Relaxed structures: BaTi2SnO6

In BaTi2SnO6, every Ba atom was replaced by Ca, Ge or Sr. Each began in the structure of BaTi2SnO6, and the atoms and the lattice relaxed within its symmetry.

BaTi2SnO6 (Fm-3m), unstable to distortion according to a learned potential, relaxed in PBEsol (ABINIT):
{"group": "Fm-3m", "cell": {"a": 7.873}, "sites": [["Ba", "4a", 0, 0, 0], ["O", "24d", 0, 0.25, 0.25], ["Sn", "4b", 0, 0, 0.5], ["Ti", "8c", 0.25, 0.25, 0.25]]}

SrTi2SnO6 (Fm-3m), held on the lattice of BaTi2SnO6, relaxed in PBEsol (ABINIT):
{"group": "Fm-3m", "cell": {"a": 7.873}, "sites": [["O", "24d", 0, 0.25, 0.25], ["Sn", "4b", 0, 0, 0.5], ["Sr", "4a", 0, 0, 0], ["Ti", "8c", 0.25, 0.25, 0.25]]}
